Relaxed structures: AlBN2

One point defect at a time was put into AlBN2: Al-on-B antisite; N vacancy; Al vacancy. The perfect cell has 32 atoms. Its lattice was held, and the atoms relaxed.

AlBN2 (P-4m2), relaxed in PBE (VASP):
{"group": "P-4m2", "cell": {"a": 2.813, "c": 4.142}, "sites": [["Al", "1c", 0.5, 0.5, 0.5], ["B", "1a", 0, 0, 0], ["N", "2g", 0, 0.5, 0.7901]]}

A neutral Al-on-B antisite in AlBN2 (P-4m2), 32-atom cell, relaxed in PBE (VASP):
{"group": "I-42m", "cell": {"a": 7.956, "c": 8.283}, "sites": [["Al", "2a", 0, 0, 0], ["Al", "16j", 0.0002, 0.2539, 0.2535], ["B", "2b", 0, 0, 0.5], ["B", "4c", 0, 0.5, 0], ["B", "8i", 0.2447, 0.2447, 0.4959], ["N", "8i", 0.1211, 0.1211, 0.3949], ["N", "8i", 0.1423, 0.1423, 0.8826], ["N", "16j", 0.1238, 0.3753, 0.103]]}

A neutral N vacancy in AlBN2 (P-4m2), 32-atom cell, spin-polarized, relaxed in PBE (VASP):
{"group": "Fmm2", "cell": {"a": 11.252, "b": 11.252, "c": 8.283}, "sites": [["Al", "8d", 0.1119, 0, 0.8892], ["Al", "8d", 0.1261, 0, 0.3704], ["Al", "16e", 0.1247, 0.2487, 0.8747], ["B", "8c", 0, 0.1185, 0.6249], ["B", "8c", 0, 0.1491, 0.1255], ["B", "16e", 0.2494, 0.1246, 0.6245], ["N", "4a", 0, 0, 0.5186], ["N", "8b", 0.25, 0.25, 0.0194], ["N", "8c", 0, 0.2366, 0.5209], ["N", "8d", 0.2471, 0, 0.0193], ["N", "16e", 0.1222, 0.1265, 0.2244], ["N", "16e", 0.1258, 0.1224, 0.7319]]}

A neutral Al vacancy in AlBN2 (P-4m2), 32-atom cell, spin-polarized, relaxed in PBE (VASP):
{"group": "I-42m", "cell": {"a": 7.956, "c": 8.283}, "sites": [["Al", "2a", 0, 0, 0], ["Al", "4c", 0, 0.5, 0], ["Al", "8i", 0.2321, 0.2321, 0.5016], ["B", "16j", 0.0037, 0.2469, 0.7561], ["N", "8i", 0.1178, 0.1178, 0.3352], ["N", "8i", 0.1328, 0.1328, 0.8646], ["N", "16j", 0.1203, 0.3701, 0.6448]]}
